Relaxed structures: PbGeAs2

In PbGeAs2, every As atom was replaced by P or Bi. Each began in the structure of PbGeAs2, and the atoms and the lattice relaxed within its symmetry.

PbGeAs2 (R3m), unstable to distortion according to a learned potential, relaxed in rev-vdW-DF2 (VASP):
{"group": "R3m", "cell": {"a": 4.002, "c": 26.62}, "sites": [["As", "3a", 0, 0, 0.3611], ["As", "3a", 0, 0, 0.8959], ["Ge", "3a", 0, 0, 0.9871], ["Pb", "3a", 0, 0, 0.5059]]}

PbGeP2 (R3m), unstable to distortion according to a learned potential, relaxed in rev-vdW-DF2 (VASP):
{"group": "R3m", "cell": {"a": 3.844, "c": 26.018}, "sites": [["Ge", "3a", 0, 0, 0.0138], ["P", "3a", 0, 0, 0.1024], ["P", "3a", 0, 0, 0.6418], ["Pb", "3a", 0, 0, 0.492]]}

PbGeBi2 (R3m), unstable to distortion according to a learned potential, relaxed in rev-vdW-DF2 (VASP):
{"group": "R3m", "cell": {"a": 3.938, "c": 30.712}, "sites": [["Bi", "3a", 0, 0, 0.1038], ["Bi", "3a", 0, 0, 0.6249], ["Ge", "3a", 0, 0, 0.0089], ["Pb", "3a", 0, 0, 0.5124]]}

PbGeP2 (R3m), held on the lattice of PbGeAs2, relaxed in rev-vdW-DF2 (VASP):
{"group": "R3m", "cell": {"a": 4.002, "c": 26.621}, "sites": [["Ge", "3a", 0, 0, 0.985], ["P", "3a", 0, 0, 0.355], ["P", "3a", 0, 0, 0.8979], ["Pb", "3a", 0, 0, 0.5121]]}
